Relaxed structures: YHBrI

One point defect at a time was put into a sheet of YHBrI: H vacancy; Y vacancy; Br vacancy. The perfect cell has 36 atoms. Its lattice was held, and the atoms relaxed.

A sheet of YHBrI, relaxed in HSE06:
36
Lattice="11.7514 0 0 -5.8757 10.177 0 0 0 17.0754" pbc="T T F"
Br 1.959 1.131 6.536
Br 5.876 1.131 6.536
Br 9.793 1.131 6.536
Br 0 4.523 6.536
Br 3.917 4.523 6.536
Br 7.834 4.523 6.536
Br -1.959 7.915 6.536
Br 1.959 7.915 6.536
Br 5.876 7.915 6.536
Y 0 0 8.398
Y 3.917 0 8.398
Y 7.834 0 8.398
H 0 2.262 8.436
H 3.917 2.262 8.436
H 7.834 2.262 8.436
Y -1.959 3.392 8.398
Y 1.959 3.392 8.398
Y 5.876 3.392 8.398
H -1.959 5.654 8.436
H 1.959 5.654 8.436
H 5.876 5.654 8.436
Y -3.917 6.785 8.398
Y 0 6.785 8.398
Y 3.917 6.785 8.398
H -3.917 9.046 8.436
H 0 9.046 8.436
H 3.917 9.046 8.436
I 1.959 1.131 10.534
I 5.876 1.131 10.534
I 9.793 1.131 10.534
I 0 4.523 10.534
I 3.917 4.523 10.534
I 7.834 4.523 10.534
I -1.959 7.915 10.534
I 1.959 7.915 10.534
I 5.876 7.915 10.534

A sheet of YHBrI, relaxed in PBEsol:
36
Lattice="11.5962 0 0 -5.7981 10.0426 0 0 0 17.0754" pbc="T T F"
Br 1.933 1.116 6.546
Br 5.798 1.116 6.546
Br 9.664 1.116 6.546
Br 0 4.463 6.546
Br 3.865 4.463 6.546
Br 7.731 4.463 6.546
Br -1.933 7.811 6.546
Br 1.933 7.811 6.546
Br 5.798 7.811 6.546
Y 0 0 8.397
Y 3.865 0 8.397
Y 7.731 0 8.397
H 0 2.232 8.444
H 3.865 2.232 8.444
H 7.731 2.232 8.444
Y -1.933 3.348 8.397
Y 1.933 3.348 8.397
Y 5.798 3.348 8.397
H -1.933 5.579 8.444
H 1.933 5.579 8.444
H 5.798 5.579 8.444
Y -3.865 6.695 8.397
Y 0 6.695 8.397
Y 3.865 6.695 8.397
H -3.865 8.927 8.444
H 0 8.927 8.444
H 3.865 8.927 8.444
I 1.933 1.116 10.517
I 5.798 1.116 10.517
I 9.664 1.116 10.517
I 0 4.463 10.517
I 3.865 4.463 10.517
I 7.731 4.463 10.517
I -1.933 7.811 10.517
I 1.933 7.811 10.517
I 5.798 7.811 10.517

A sheet of YHBrI, relaxed in r2SCAN:
36
Lattice="11.7854 0 0 -5.8927 10.2064 0 0 0 17.0754" pbc="T T F"
Br 1.964 1.134 6.528
Br 5.893 1.134 6.528
Br 9.821 1.134 6.528
Br 0 4.536 6.528
Br 3.928 4.536 6.528
Br 7.857 4.536 6.528
Br -1.964 7.938 6.528
Br 1.964 7.938 6.528
Br 5.893 7.938 6.528
Y 0 0 8.398
Y 3.928 0 8.398
Y 7.857 0 8.398
H 0 2.268 8.433
H 3.928 2.268 8.433
H 7.857 2.268 8.433
Y -1.964 3.402 8.398
Y 1.964 3.402 8.398
Y 5.893 3.402 8.398
H -1.964 5.67 8.433
H 1.964 5.67 8.433
H 5.893 5.67 8.433
Y -3.928 6.804 8.398
Y 0 6.804 8.398
Y 3.928 6.804 8.398
H -3.928 9.072 8.433
H 0 9.072 8.433
H 3.928 9.072 8.433
I 1.964 1.134 10.546
I 5.893 1.134 10.546
I 9.821 1.134 10.546
I 0 4.536 10.546
I 3.928 4.536 10.546
I 7.857 4.536 10.546
I -1.964 7.938 10.546
I 1.964 7.938 10.546
I 5.893 7.938 10.546

A sheet of YHBrI, relaxed in r2SCAN+rVV10:
36
Lattice="11.7199 0 0 -5.86 10.1498 0 0 0 17.0754" pbc="T T F"
Br 1.953 1.128 6.528
Br 5.86 1.128 6.528
Br 9.767 1.128 6.528
Br 0 4.511 6.528
Br 3.907 4.511 6.528
Br 7.813 4.511 6.528
Br -1.953 7.894 6.528
Br 1.953 7.894 6.528
Br 5.86 7.894 6.528
Y 0 0 8.398
Y 3.907 0 8.398
Y 7.813 0 8.398
H 0 2.256 8.435
H 3.907 2.256 8.435
H 7.813 2.256 8.435
Y -1.953 3.383 8.398
Y 1.953 3.383 8.398
Y 5.86 3.383 8.398
H -1.953 5.639 8.435
H 1.953 5.639 8.435
H 5.86 5.639 8.435
Y -3.907 6.767 8.398
Y 0 6.767 8.398
Y 3.907 6.767 8.398
H -3.907 9.022 8.435
H 0 9.022 8.435
H 3.907 9.022 8.435
I 1.953 1.128 10.545
I 5.86 1.128 10.545
I 9.767 1.128 10.545
I 0 4.511 10.545
I 3.907 4.511 10.545
I 7.813 4.511 10.545
I -1.953 7.894 10.545
I 1.953 7.894 10.545
I 5.86 7.894 10.545

A neutral H vacancy in a sheet of YHBrI, 36-atom cell, spin-polarized, relaxed in HSE06:
35
Lattice="11.7514 0 0 -5.8757 10.177 0 0 0 17.0754" pbc="T T F"
Br 5.876 1.129 6.532
Br 3.936 4.534 6.521
Br 7.816 4.534 6.521
Br -1.957 7.916 6.532
Br 1.957 7.916 6.532
Br 5.876 7.894 6.521
Br 1.918 1.154 6.576
Br 9.833 1.154 6.576
Br 0 4.477 6.576
Y 3.918 0 8.394
Y 7.834 0 8.394
H 3.939 2.265 8.434
H 7.812 2.265 8.434
Y 2.016 3.425 8.404
Y 5.876 3.396 8.4
Y 9.736 3.425 8.404
H -1.973 5.671 8.434
H 1.973 5.671 8.434
H 5.876 5.654 8.444
Y 0 6.785 8.394
Y 3.92 6.783 8.4
Y 7.831 6.783 8.4
H -3.909 9.025 8.434
H 0 9.046 8.433
H 3.909 9.025 8.434
Y 5.876 10.111 8.404
I 1.936 1.144 10.497
I 5.876 1.127 10.534
I 9.815 1.144 10.497
I 0 4.497 10.497
I -1.955 7.917 10.534
I 1.955 7.917 10.534
I 3.929 4.53 10.552
I 7.822 4.53 10.552
I 5.876 7.902 10.552

A neutral H vacancy in a sheet of YHBrI, 36-atom cell, spin-polarized, relaxed in PBEsol:
35
Lattice="11.5962 0 0 -5.7981 10.0426 0 0 0 17.0754" pbc="T T F"
Br 5.798 1.116 6.542
Br 3.885 4.475 6.531
Br 7.711 4.475 6.531
Br -1.933 7.811 6.542
Br 1.933 7.811 6.542
Br 5.798 7.788 6.531
Br 1.892 1.139 6.587
Br 9.704 1.139 6.587
Br 0 4.417 6.587
Y 3.866 0 8.393
Y 7.73 0 8.393
H 3.886 2.233 8.442
H 7.71 2.233 8.442
Y 1.993 3.382 8.403
Y 5.798 3.352 8.4
Y 9.603 3.382 8.403
H -1.945 5.597 8.442
H 1.945 5.597 8.442
Y 0 6.695 8.393
Y 3.87 6.693 8.4
Y 7.727 6.693 8.4
H -3.856 8.908 8.442
H 0 8.927 8.44
H 3.856 8.908 8.442
Y 5.798 9.973 8.403
H 5.798 5.579 8.453
I 1.911 1.129 10.48
I 5.798 1.112 10.517
I 9.686 1.129 10.48
I 0 4.438 10.48
I 3.878 4.471 10.537
I 7.718 4.471 10.537
I -1.929 7.813 10.517
I 1.929 7.813 10.517
I 5.798 7.796 10.537

A neutral H vacancy in a sheet of YHBrI, 36-atom cell, spin-polarized, relaxed in r2SCAN:
35
Lattice="11.7854 0 0 -5.8927 10.2064 0 0 0 17.0754" pbc="T T F"
Br 5.893 1.132 6.523
Br 3.948 4.547 6.513
Br 7.837 4.547 6.513
Br -1.963 7.939 6.523
Br 1.963 7.939 6.523
Br 5.893 7.916 6.513
Br 1.924 1.158 6.569
Br 9.862 1.158 6.569
Br 0 4.489 6.569
Y 3.929 0 8.393
Y 7.856 0 8.393
H 3.952 2.272 8.431
H 7.833 2.272 8.431
Y 2.024 3.437 8.403
Y 5.893 3.406 8.4
Y 9.761 3.437 8.403
H -1.98 5.689 8.431
H 1.98 5.689 8.431
H 5.893 5.67 8.442
Y 0 6.805 8.393
Y 3.932 6.802 8.4
Y 7.854 6.802 8.4
H -3.92 9.05 8.431
H 3.92 9.05 8.431
H 0 9.072 8.43
Y 5.893 10.137 8.403
I 1.942 1.147 10.507
I 5.893 1.13 10.546
I 9.843 1.147 10.507
I 0 4.511 10.507
I -1.961 7.94 10.546
I 1.961 7.94 10.546
I 3.94 4.543 10.565
I 7.845 4.543 10.565
I 5.893 7.925 10.565

A neutral H vacancy in a sheet of YHBrI, 36-atom cell, spin-polarized, relaxed in r2SCAN+rVV10:
35
Lattice="11.7199 0 0 -5.86 10.1498 0 0 0 17.0754" pbc="T T F"
Br 5.86 1.127 6.523
Br 3.925 4.521 6.513
Br 7.795 4.521 6.513
Br -1.952 7.895 6.523
Br 1.952 7.895 6.523
Br 5.86 7.873 6.513
Br 1.914 1.15 6.567
Br 9.806 1.15 6.567
Br 0 4.466 6.567
Y 3.907 0 8.394
Y 7.813 0 8.394
H 3.928 2.258 8.433
H 7.792 2.258 8.433
Y 2.009 3.415 8.403
Y 5.86 3.387 8.4
Y 9.711 3.415 8.403
H 5.86 5.639 8.443
H -1.966 5.656 8.433
H 1.966 5.656 8.433
Y 0 6.767 8.394
Y 3.91 6.765 8.4
Y 7.81 6.765 8.4
H -3.898 9.002 8.433
H 0 9.022 8.432
H 3.898 9.002 8.433
Y 5.86 10.086 8.403
I 1.932 1.14 10.508
I 5.86 1.124 10.545
I 9.788 1.14 10.508
I 0 4.487 10.508
I -1.95 7.896 10.545
I 1.95 7.896 10.545
I 3.918 4.517 10.563
I 7.802 4.517 10.563
I 5.86 7.881 10.563

A neutral Y vacancy in a sheet of YHBrI, 36-atom cell, spin-polarized, relaxed in HSE06:
35
Lattice="11.7514 0 0 -5.8757 10.177 0 0 0 17.0754" pbc="T T F"
Br 5.876 1.175 6.48
Br 0 4.431 6.533
Br 3.955 4.501 6.48
Br 7.796 4.501 6.48
Br -2.038 7.961 6.533
Br 2.038 7.961 6.533
Br 2.026 1.17 6.571
Br 9.725 1.17 6.571
Br 5.876 7.838 6.571
Y 3.952 0.084 8.333
Y 7.799 0.084 8.333
Y 2.049 3.381 8.333
Y 9.702 3.381 8.333
Y 3.973 6.712 8.333
Y 7.779 6.712 8.333
Y 0 6.785 8.312
H 3.979 2.297 8.43
H 7.772 2.297 8.43
Y 5.876 3.392 8.384
H -1.977 5.643 8.362
H 1.977 5.643 8.362
H 5.876 5.582 8.43
H 0 9.067 8.362
H 0 2.137 8.952
H -4.025 9.108 8.952
H 4.025 9.108 8.952
I 1.931 1.115 10.394
I 9.82 1.115 10.394
I 0 4.519 10.441
I -1.962 7.917 10.441
I 1.962 7.917 10.441
I 5.876 7.947 10.394
I 5.876 1.132 10.521
I 3.918 4.523 10.521
I 7.834 4.523 10.521

A neutral Y vacancy in a sheet of YHBrI, 36-atom cell, spin-polarized, relaxed in PBEsol:
35
Lattice="11.5962 0 0 -5.7981 10.0426 0 0 0 17.0754" pbc="T T F"
Br 5.798 1.149 6.494
Br 0 4.391 6.531
Br 3.894 4.447 6.494
Br 7.702 4.447 6.494
Br -1.995 7.847 6.531
Br 1.995 7.847 6.531
Br 1.966 1.135 6.589
Br 9.631 1.135 6.589
Br 5.798 7.773 6.589
Y 3.882 0.066 8.333
Y 7.714 0.066 8.333
Y 1.998 3.329 8.333
Y 9.598 3.329 8.333
Y 3.914 6.648 8.333
Y 7.682 6.648 8.333
Y 0 6.695 8.303
H 3.911 2.258 8.432
H 7.685 2.258 8.432
Y 5.798 3.348 8.37
H 5.798 5.526 8.432
H -1.939 5.575 8.379
H 1.939 5.575 8.379
H 0 8.934 8.379
H 0 2.227 8.935
H -3.869 8.929 8.935
H 3.869 8.929 8.935
I 1.911 1.103 10.397
I 9.685 1.103 10.397
I 0 4.476 10.44
I -1.921 7.804 10.44
I 1.921 7.804 10.44
I 5.798 7.836 10.397
I 5.798 1.119 10.496
I 3.868 4.462 10.496
I 7.728 4.462 10.496

A neutral Y vacancy in a sheet of YHBrI, 36-atom cell, spin-polarized, relaxed in r2SCAN:
35
Lattice="11.7854 0 0 -5.8927 10.2064 0 0 0 17.0754" pbc="T T F"
Br 5.893 1.175 6.474
Br 0 4.447 6.527
Br 3.964 4.516 6.474
Br 7.822 4.516 6.474
Br -2.042 7.983 6.527
Br 2.042 7.983 6.527
Br 2.025 1.169 6.569
Br 9.761 1.169 6.569
Br 5.893 7.868 6.569
Y 3.962 0.083 8.334
Y 7.824 0.083 8.334
Y 2.052 3.389 8.334
Y 9.733 3.389 8.334
Y 3.984 6.734 8.334
Y 7.802 6.734 8.334
Y 0 6.804 8.314
H 3.991 2.304 8.426
H 7.795 2.304 8.426
Y 5.893 3.402 8.382
H 5.893 5.598 8.426
H -1.982 5.66 8.363
H 1.982 5.66 8.363
H 0 9.093 8.363
H 0 2.17 8.926
H -4.013 9.121 8.926
H 4.013 9.121 8.926
I 1.938 1.119 10.407
I 9.847 1.119 10.407
I 5.893 7.968 10.407
I 5.893 1.135 10.533
I 0 4.535 10.459
I 3.93 4.536 10.533
I 7.856 4.536 10.533
I -1.965 7.939 10.459
I 1.965 7.939 10.459

A neutral Y vacancy in a sheet of YHBrI, 36-atom cell, spin-polarized, relaxed in r2SCAN+rVV10:
35
Lattice="11.7199 0 0 -5.86 10.1498 0 0 0 17.0754" pbc="T T F"
Br 5.86 1.165 6.474
Br 0 4.424 6.524
Br 3.939 4.492 6.474
Br 7.781 4.492 6.474
Br -2.028 7.938 6.524
Br 2.028 7.938 6.524
Br 1.995 1.152 6.575
Br 9.724 1.152 6.575
Br 5.86 7.846 6.575
Y 3.935 0.077 8.335
Y 7.785 0.077 8.335
Y 2.034 3.369 8.335
Y 9.686 3.369 8.335
Y 3.96 6.704 8.335
Y 7.76 6.704 8.335
Y 0 6.767 8.316
H 3.963 2.288 8.425
H 7.756 2.288 8.425
Y 5.86 3.383 8.38
H -1.968 5.63 8.365
H 1.968 5.63 8.365
H 5.86 5.573 8.425
H 0 9.039 8.365
H 0 2.131 8.92
H -4.014 9.084 8.92
H 4.014 9.084 8.92
I 1.924 1.111 10.409
I 9.795 1.111 10.409
I 5.86 7.928 10.409
I 5.86 1.129 10.529
I 0 4.51 10.459
I 3.908 4.51 10.529
I 7.812 4.51 10.529
I -1.954 7.895 10.459
I 1.954 7.895 10.459

A neutral Br vacancy in a sheet of YHBrI, 36-atom cell, spin-polarized, relaxed in HSE06:
35
Lattice="11.7514 0 0 -5.8757 10.177 0 0 0 17.0754" pbc="T T F"
Br 5.839 1.117 6.542
Br 9.829 1.117 6.542
Br 0.03 4.498 6.542
Br 3.887 4.498 6.542
Br 7.834 4.523 6.526
Br 1.959 7.915 6.528
Br -1.965 7.954 6.542
Br 5.882 7.954 6.542
H 0.062 2.226 8.38
H 3.856 2.226 8.38
H 7.834 2.254 8.414
Y -1.951 3.388 8.383
Y 5.868 3.388 8.383
H -1.952 5.658 8.414
H 1.959 5.669 8.45
H 5.869 5.658 8.414
Y -3.917 6.794 8.383
Y 0.008 6.789 8.396
Y 3.91 6.789 8.396
H 0.013 9.039 8.45
H 3.904 9.039 8.45
H -3.917 9.117 8.38
Y 1.959 10.168 8.396
Y 0.015 0.009 8.46
Y 3.902 0.009 8.46
Y 1.959 3.375 8.46
I 5.883 1.143 10.539
I 9.785 1.143 10.539
I -0.014 4.523 10.539
I 3.931 4.523 10.539
I 7.834 4.523 10.504
I -1.966 7.903 10.539
I 1.959 7.915 10.545
I 5.883 7.903 10.539
I 1.959 1.131 10.616

A neutral Br vacancy in a sheet of YHBrI, 36-atom cell, spin-polarized, relaxed in PBEsol:
35
Lattice="11.5962 0 0 -5.7981 10.0426 0 0 0 17.0754" pbc="T T F"
Br 7.731 4.463 6.54
Br 1.933 7.811 6.545
Br 5.77 1.1 6.553
Br 9.692 1.1 6.553
Br 0.028 4.447 6.553
Br 3.837 4.447 6.553
Br -1.933 7.844 6.553
Br 5.798 7.844 6.553
H 0.056 2.2 8.377
H 3.81 2.2 8.377
H 7.731 2.225 8.427
Y -1.924 3.343 8.385
Y 5.79 3.343 8.385
H -1.927 5.582 8.427
H 5.793 5.582 8.427
Y -3.865 6.705 8.385
Y 0.006 6.698 8.4
Y 3.86 6.698 8.4
H -3.865 8.991 8.377
Y 1.933 10.036 8.4
Y 0.002 0.001 8.451
Y 3.863 0.001 8.451
Y 1.933 3.345 8.451
H 1.933 5.59 8.462
H 0.01 8.921 8.462
H 3.856 8.921 8.462
I 5.804 1.127 10.524
I 9.657 1.127 10.524
I -0.013 4.463 10.524
I 3.878 4.463 10.524
I 7.731 4.463 10.492
I -1.94 7.8 10.524
I 1.933 7.811 10.529
I 5.805 7.8 10.524
I 1.933 1.116 10.574

A neutral Br vacancy in a sheet of YHBrI, 36-atom cell, spin-polarized, relaxed in r2SCAN:
35
Lattice="11.7854 0 0 -5.8927 10.2064 0 0 0 17.0754" pbc="T T F"
Br 5.86 1.121 6.534
Br 9.854 1.121 6.534
Br 0.028 4.515 6.534
Br 3.9 4.515 6.534
Br 7.857 4.536 6.518
Br 1.964 7.938 6.521
Br -1.969 7.973 6.534
Br 5.897 7.973 6.534
H 0.067 2.229 8.371
H 3.861 2.229 8.371
H 7.857 2.261 8.413
Y -1.957 3.398 8.382
Y 5.886 3.398 8.382
H -1.958 5.674 8.413
H 1.964 5.687 8.448
H 5.886 5.674 8.413
Y -3.928 6.812 8.382
Y 0.008 6.809 8.397
Y 3.92 6.809 8.397
H 0.014 9.064 8.448
H 3.914 9.064 8.448
H -3.928 9.15 8.371
Y 1.964 10.197 8.397
Y 0.013 0.008 8.458
Y 3.915 0.008 8.458
Y 1.964 3.387 8.458
I 7.857 4.536 10.516
I 1.964 1.134 10.625
I 5.899 1.147 10.55
I 9.815 1.147 10.55
I -0.014 4.535 10.55
I 3.943 4.535 10.55
I -1.972 7.926 10.55
I 1.964 7.938 10.559
I 5.901 7.926 10.55

A neutral Br vacancy in a sheet of YHBrI, 36-atom cell, spin-polarized, relaxed in r2SCAN+rVV10:
35
Lattice="11.7199 0 0 -5.86 10.1498 0 0 0 17.0754" pbc="T T F"
Br 5.83 1.114 6.533
Br 9.797 1.114 6.533
Br 0.027 4.492 6.533
Br 3.88 4.492 6.533
Br 7.813 4.511 6.518
Br -1.957 7.927 6.533
Br 1.953 7.894 6.521
Br 5.863 7.927 6.533
H 0.062 2.22 8.372
H 3.845 2.22 8.372
H 7.813 2.249 8.416
Y -1.946 3.379 8.384
Y 5.853 3.379 8.384
H -1.948 5.642 8.416
H 5.854 5.642 8.416
H 1.953 5.654 8.449
Y -3.907 6.774 8.384
Y 0.007 6.771 8.398
Y 3.899 6.771 8.398
H 0.013 9.014 8.449
H 3.894 9.014 8.449
H -3.907 9.093 8.372
Y 1.953 10.141 8.398
Y 0.012 0.007 8.454
Y 3.894 0.007 8.454
Y 1.953 3.369 8.454
I 5.866 1.139 10.549
I 9.761 1.139 10.549
I -0.013 4.51 10.549
I 3.92 4.51 10.549
I 7.813 4.511 10.517
I -1.961 7.883 10.549
I 5.867 7.883 10.549
I 1.953 1.128 10.619
I 1.953 7.894 10.557
